Relaxed structures: Cs3KAg2P2

In Cs3KAg2P2, every Ag atom was replaced by Li or Au. Each began in the structure of Cs3KAg2P2, and the atoms and the lattice relaxed within its symmetry.

Cs3KAg2P2 (Pm), relaxed in PBEsol+D3 (GPAW):
{"group": "Pm", "cell": {"a": 6.316, "b": 6.081, "c": 6.797, "beta": 107.73}, "sites": [["Ag", "2c", 0.4628, 0.2486, 0.8057], ["Cs", "1a", 0.0147, 0, 0.9947], ["Cs", "1a", 0.6559, 0, 0.3229], ["Cs", "1b", 0.9163, 0.5, 0.6319], ["K", "1b", 0.2662, 0.5, 0.3089], ["P", "1a", 0.2307, 0, 0.5551], ["P", "1b", 0.6746, 0.5, 0.066]]}

Cs3KAg2P2 (Pm), relaxed in r2SCAN+D3(BJ)-ATM (our DFT code):
{"group": "Pm", "cell": {"a": 6.5, "b": 6.171, "c": 6.832, "beta": 106.97}, "sites": [["Ag", "2c", 0.4619, 0.2485, 0.805], ["Cs", "1a", 0.0095, 0, 0.9968], ["Cs", "1a", 0.6538, 0, 0.3283], ["Cs", "1b", 0.9219, 0.5, 0.6294], ["K", "1b", 0.2703, 0.5, 0.3073], ["P", "1a", 0.2297, 0, 0.5589], ["P", "1b", 0.6751, 0.5, 0.0602]]}

Cs3KAg2P2 (Pm), relaxed in vdW-DF (SIESTA):
{"group": "Pm", "cell": {"a": 6.724, "b": 6.45, "c": 6.882, "beta": 105.82}, "sites": [["Ag", "2c", 0.4594, 0.2494, 0.8055], ["Cs", "1a", 0.0047, 0, 0.9975], ["Cs", "1a", 0.6484, 0, 0.3345], ["Cs", "1b", 0.9271, 0.5, 0.6284], ["K", "1b", 0.2816, 0.5, 0.299], ["P", "1a", 0.2236, 0, 0.5595], ["P", "1b", 0.6799, 0.5, 0.061]]}

Cs3KLi2P2 (Pm), relaxed in PBEsol (our DFT code):
{"group": "Pm", "cell": {"a": 6.394, "b": 6.118, "c": 6.903, "beta": 107.01}, "sites": [["Cs", "1a", 0.0064, 0, 0.0024], ["Cs", "1a", 0.661, 0, 0.3306], ["Cs", "1b", 0.9234, 0.5, 0.6239], ["K", "1b", 0.257, 0.5, 0.2932], ["Li", "2c", 0.461, 0.2497, 0.8087], ["P", "1a", 0.2398, 0, 0.5677], ["P", "1b", 0.6745, 0.5, 0.0557]]}

Cs3KLi2P2 (Pm), relaxed in PBEsol+D3 (GPAW):
{"group": "Pm", "cell": {"a": 6.056, "b": 6.017, "c": 7.202, "beta": 107.5}, "sites": [["Cs", "1a", 0.024, 0, 0.9976], ["Cs", "1a", 0.6703, 0, 0.3214], ["Cs", "1b", 0.9069, 0.5, 0.6302], ["K", "1b", 0.2421, 0.5, 0.2971], ["Li", "2c", 0.4626, 0.2499, 0.8097], ["P", "1a", 0.2572, 0, 0.5646], ["P", "1b", 0.6584, 0.5, 0.0606]]}

Cs3KLi2P2 (Pm), relaxed in HSE06 (VASP):
{"group": "Pm", "cell": {"a": 6.458, "b": 6.244, "c": 7.025, "beta": 107.2}, "sites": [["Cs", "1a", 0.0076, 0, 0.0012], ["Cs", "1a", 0.6612, 0, 0.3289], ["Cs", "1b", 0.9242, 0.5, 0.6251], ["K", "1b", 0.2555, 0.5, 0.2939], ["Li", "2c", 0.4609, 0.2497, 0.8091], ["P", "1a", 0.247, 0, 0.5725], ["P", "1b", 0.6667, 0.5, 0.051]]}

Cs3KLi2P2 (Pm), relaxed in vdW-DF (SIESTA):
{"group": "Pm", "cell": {"a": 6.522, "b": 6.393, "c": 7.162, "beta": 106.75}, "sites": [["Cs", "1a", 0.0125, 0, 0.9997], ["Cs", "1a", 0.6617, 0, 0.3297], ["Cs", "1b", 0.9203, 0.5, 0.6272], ["K", "1b", 0.2543, 0.5, 0.292], ["Li", "2c", 0.4613, 0.2502, 0.8086], ["P", "1a", 0.2477, 0, 0.5725], ["P", "1b", 0.6649, 0.5, 0.0526]]}

Cs3KAu2P2 (Pm), relaxed in PBEsol+D3 (GPAW):
{"group": "Pm", "cell": {"a": 6.204, "b": 6.486, "c": 6.666, "beta": 110.34}, "sites": [["Au", "2c", 0.4641, 0.2503, 0.8055], ["Cs", "1a", 0.0125, 0, 0.9792], ["Cs", "1a", 0.6576, 0, 0.3123], ["Cs", "1b", 0.9151, 0.5, 0.6449], ["K", "1b", 0.2638, 0.5, 0.3192], ["P", "1a", 0.2457, 0, 0.5549], ["P", "1b", 0.661, 0.5, 0.0694]]}

Cs3KAu2P2 (Pm), relaxed in vdW-DF (SIESTA):
{"group": "Pm", "cell": {"a": 6.554, "b": 6.772, "c": 6.774, "beta": 108.23}, "sites": [["Au", "2c", 0.4611, 0.2506, 0.8047], ["Cs", "1a", 0.0034, 0, 0.9869], ["Cs", "1a", 0.647, 0, 0.3271], ["Cs", "1b", 0.9258, 0.5, 0.6392], ["K", "1b", 0.2799, 0.5, 0.3039], ["P", "1a", 0.234, 0, 0.5649], ["P", "1b", 0.6717, 0.5, 0.0594]]}

Cs3KAu2P2 (Pm), held on the lattice of Cs3KAg2P2, relaxed in r2SCAN (our DFT code):
{"group": "Pm", "cell": {"a": 6.556, "b": 6.234, "c": 6.871, "beta": 107.01}, "sites": [["Au", "2c", 0.4609, 0.2469, 0.803], ["Cs", "1a", 0.0084, 0, 0.9903], ["Cs", "1a", 0.6509, 0, 0.3188], ["Cs", "1b", 0.9234, 0.5, 0.6355], ["K", "1b", 0.2833, 0.5, 0.3274], ["P", "1a", 0.2366, 0, 0.5628], ["P", "1b", 0.6595, 0.5, 0.0499]]}

Cs3KAu2P2 (Pm), held on the lattice of Cs3KAg2P2, relaxed in PBEsol (our DFT code):
{"group": "Pm", "cell": {"a": 6.5, "b": 6.12, "c": 6.718, "beta": 106.87}, "sites": [["Au", "2c", 0.4608, 0.2472, 0.8041], ["Cs", "1a", 0.0034, 0, 0.9909], ["Cs", "1a", 0.6499, 0, 0.3237], ["Cs", "1b", 0.9261, 0.5, 0.6333], ["K", "1b", 0.285, 0.5, 0.3192], ["P", "1a", 0.2302, 0, 0.562], ["P", "1b", 0.6679, 0.5, 0.0536]]}

Cs3KAu2P2 (Pm), held on the lattice of Cs3KAg2P2, relaxed in PBEsol+D3 (GPAW):
{"group": "Pm", "cell": {"a": 6.319, "b": 6.081, "c": 6.793, "beta": 107.72}, "sites": [["Au", "2c", 0.4631, 0.2476, 0.8043], ["Cs", "1a", 0.0153, 0, 0.9889], ["Cs", "1a", 0.6537, 0, 0.3159], ["Cs", "1b", 0.9156, 0.5, 0.637], ["K", "1b", 0.2731, 0.5, 0.3231], ["P", "1a", 0.2323, 0, 0.5541], ["P", "1b", 0.6678, 0.5, 0.0633]]}

Cs3KAu2P2 (Pm), held on the lattice of Cs3KAg2P2, relaxed in HSE06 (VASP):
{"group": "Pm", "cell": {"a": 6.654, "b": 6.301, "c": 6.804, "beta": 106.56}, "sites": [["Au", "2c", 0.458, 0.2474, 0.804], ["Cs", "1a", 0.0031, 0, 0.993], ["Cs", "1a", 0.6488, 0, 0.3239], ["Cs", "1b", 0.9286, 0.5, 0.6319], ["K", "1b", 0.2917, 0.5, 0.3209], ["P", "1a", 0.2367, 0, 0.5679], ["P", "1b", 0.6591, 0.5, 0.0454]]}

Cs3KAu2P2 (Pm), held on the lattice of Cs3KAg2P2, relaxed in vdW-DF (SIESTA):
{"group": "Pm", "cell": {"a": 6.719, "b": 6.452, "c": 6.884, "beta": 105.85}, "sites": [["Au", "2c", 0.4592, 0.2485, 0.804], ["Cs", "1a", 0.0045, 0, 0.9917], ["Cs", "1a", 0.6453, 0, 0.3287], ["Cs", "1b", 0.9277, 0.5, 0.6344], ["K", "1b", 0.29, 0.5, 0.3117], ["P", "1a", 0.2285, 0, 0.5623], ["P", "1b", 0.6697, 0.5, 0.054]]}
